Ho2CoGe2 (C2/m)

The starting structure is Materials Project mp-1080818.

Method
VASP relaxed the atoms and the lattice in PBE, with PBE PAW potentials (Co, Ge_d, Ho_3), a 520 eV cutoff, Gaussian smearing of 0.1 eV and 7×7×3 k-points along the computed cell's own vectors. The spins are collinear and spin–orbit coupling is left out, so no moment has an orbital part. An atom's moment is the part within a sphere round it, so the atoms' moments needn't add up to the cell's.

Computing times, on virtual CPUs of a shared Intel Xeon server
Method | k-points | Work | Runs | Total CPU time
PBE (VASP) | 7×7×3 | 1 cell of 10 atoms, relaxed | 7 | 12 h
A total includes any relaxation, mostly from another method's geometry, and further runs for band edges, spin states, other properties or references, whose cells and meshes can differ.

The 4f electrons of Ho are frozen in the core, as in Ho³⁺, so no computed moment includes theirs. By Hund's rules the free ion has 10 μB, from spin and orbit together, and a crystal's field can lower that. The PBE formation energy is against the pure elements, each relaxed by the same method, and has no fitted corrections. In a test on known compounds, such values lay typically 0.05 eV per atom from measured enthalpies, and over 0.18 in one case of ten. It doesn't show whether the crystal is stable against other compounds.

Results
Net spin moment of the 10-atom cell, without the 4f electrons of Ho: PBE gives 0.00 μB
Formation energy: PBE gives −0.754 eV/atom
Volume: PBE gives 19.57 Å³ per atom

In PBE the state given has no atom with a moment of 0.1 μB or more, and no gap or one of under 0.1 eV. Its spins started with sizes of 2.5 μB on Co. The crystal was first relaxed from a start with parallel spins, and two other patterns of signs were then tried at that geometry. Both ended with much the same moments as the first. An order that wasn't tried may lie lower. The relaxation kept the symmetry of the atoms and their starting spins. Any distortions of under 0.02 Å were then averaged out.

Structure
The crystal is monoclinic, C2/m (No. 12), with a = 10.392 Å, b = 4.179 Å, c = 10.158 Å, β = 117.5°. These and the sites are of the conventional cell, and the computed one has 10 atoms.

Element | Site | Position | Spin moment in PBE, without the 4f electrons of Ho (μB)
Co | 4i | 0.2745, 0, 0.6560 | 0.00
Ge | 4i | 0.4852, 0, 0.1220 | 0.00
Ge | 4i | 0.3427, 0, 0.4395 | 0.00
Ho | 4i | 0.1889, 0, 0.1159 | 0.00
Ho | 4i | 0.0057, 0, 0.3326 | 0.00